Relaxed structures: GaAlAs2

The amount of Ge in GaAlAs2 was varied, by putting it in place of one Al atom (site 2 of 3) in cells of 48 and 24 atoms. In each cell the atoms and the lattice relaxed.

Ge substituting for Al (site 2 of 3) in GaAlAs2 (P3m1), 8.33% Ge, spin-polarized, relaxed in r2SCAN (VASP):
{"group": "P3m1", "cell": {"a": 8.014, "c": 19.779}, "sites": [["Al", "1b", "1/3", "2/3", 0.3324], ["Al", "1b", "1/3", "2/3", 0.6672], ["Al", "3d", 0.0019, 0.5009, 0.499], ["Al", "3d", 0.3347, 0.1673, 0.3329], ["Al", "3d", 0.3352, 0.1676, 0.6673], ["As", "1a", 0, 0, 0.0416], ["As", "1a", 0, 0, 0.3729], ["As", "1a", 0, 0, 0.7072], ["As", "1b", "1/3", "2/3", 0.2079], ["As", "1b", "1/3", "2/3", 0.5421], ["As", "1b", "1/3", "2/3", 0.8754], ["As", "3d", 0.0005, 0.5003, 0.3747], ["As", "3d", 0.0006, 0.5003, 0.7087], ["As", "3d", 0.333, 0.1665, 0.8749], ["As", "3d", 0.3334, 0.1667, 0.2083], ["As", "3d", 0.3427, 0.1713, 0.5427], ["As", "3d", 0.5001, 0.0001, 0.0414], ["Ga", "1a", 0, 0, 0.1661], ["Ga", "1a", 0, 0, 0.8324], ["Ga", "1b", "1/3", "2/3", 0.9999], ["Ga", "3d", 0.0004, 0.5002, 0.8334], ["Ga", "3d", 0.3331, 0.1665, 0.9996], ["Ga", "3d", 0.5001, 0.0002, 0.1658], ["Ge", "1a", 0, 0, 0.5008]]}

Ge substituting for Al (site 2 of 3) in GaAlAs2 (P3m1), 8.33% Ge, spin-polarized, relaxed in PBEsol (GPAW):
{"group": "P3m1", "cell": {"a": 8.04, "c": 19.791}, "sites": [["Al", "1b", "1/3", "2/3", 0.3322], ["Al", "1b", "1/3", "2/3", 0.6673], ["Al", "3d", 0.0027, 0.5013, 0.4988], ["Al", "3d", 0.3346, 0.1673, 0.3332], ["Al", "3d", 0.3349, 0.1675, 0.6673], ["As", "1a", 0, 0, 0.0415], ["As", "1a", 0, 0, 0.3741], ["As", "1a", 0, 0, 0.7069], ["As", "1b", "1/3", "2/3", 0.2078], ["As", "1b", "1/3", "2/3", 0.5422], ["As", "1b", "1/3", "2/3", 0.8751], ["As", "3d", 0.0005, 0.5002, 0.7082], ["As", "3d", 0.0009, 0.5004, 0.3746], ["As", "3d", 0.333, 0.1665, 0.2087], ["As", "3d", 0.333, 0.1665, 0.8746], ["As", "3d", 0.3416, 0.1708, 0.5422], ["As", "3d", 0.5002, 0.0003, 0.0414], ["Ga", "1a", 0, 0, 0.1663], ["Ga", "1a", 0, 0, 0.8325], ["Ga", "1b", "1/3", "2/3", 0], ["Ga", "3d", 0.0003, 0.5002, 0.8334], ["Ga", "3d", 0.3331, 0.1666, 0.9996], ["Ga", "3d", 0.5002, 0.0005, 0.1662], ["Ge", "1a", 0, 0, 0.5013]]}

Ge substituting for Al (site 2 of 3) in GaAlAs2 (P3m1), 16.7% Ge, relaxed in r2SCAN (VASP):
24
Lattice="2.013 -3.4866 0 -4.026 0 0 0 0 -39.3688" pbc="T T T"
As -2.013 -1.162 -36.909
Ga 0 -2.324 -36.091
As 0 -2.324 -33.625
Al -2.013 -1.162 -32.815
As -2.013 -1.162 -30.347
Al 0 -2.324 -29.527
As 0 -2.324 -27.061
Al -2.013 -1.162 -26.244
As -2.013 -1.162 -23.776
Ga 0 -2.324 -22.952
As 0 -2.324 -20.487
Ga -2.013 -1.162 -19.681
As -2.013 -1.162 -17.208
Ga 0 -2.324 -16.405
As 0 -2.324 -13.922
Al -2.013 -1.162 -13.146
As -2.013 -1.162 -10.658
Ge 0 -2.324 -9.846
As 0 -2.324 -7.359
Al -2.013 -1.162 -6.562
As -2.013 -1.162 -4.107
Ga 0 -2.324 -3.274
As 0 -2.324 -0.816
Ga -2.013 -1.162 -0.003

Ge substituting for Al (site 2 of 3) in GaAlAs2 (P3m1), 16.7% Ge, relaxed in PBEsol (GPAW):
24
Lattice="2.0197 -3.4983 0 -4.0394 0 0 0 0 -39.3795" pbc="T T T"
As -2.02 -1.166 -36.923
Ga 0 -2.332 -36.105
As 0 -2.332 -33.63
Al -2.02 -1.166 -32.823
As -2.02 -1.166 -30.352
Al 0 -2.332 -29.537
As 0 -2.332 -27.066
Al -2.02 -1.166 -26.255
As -2.02 -1.166 -23.783
Ga 0 -2.332 -22.961
As 0 -2.332 -20.485
Ga -2.02 -1.166 -19.679
As -2.02 -1.166 -17.196
Ga 0 -2.332 -16.396
As 0 -2.332 -13.904
Al -2.02 -1.166 -13.136
As -2.02 -1.166 -10.641
Ge 0 -2.332 -9.85
As 0 -2.332 -7.375
Al -2.02 -1.166 -6.583
As -2.02 -1.166 -4.126
Ga 0 -2.332 -3.292
As 0 -2.332 -0.826
Ga -2.02 -1.166 -0.015
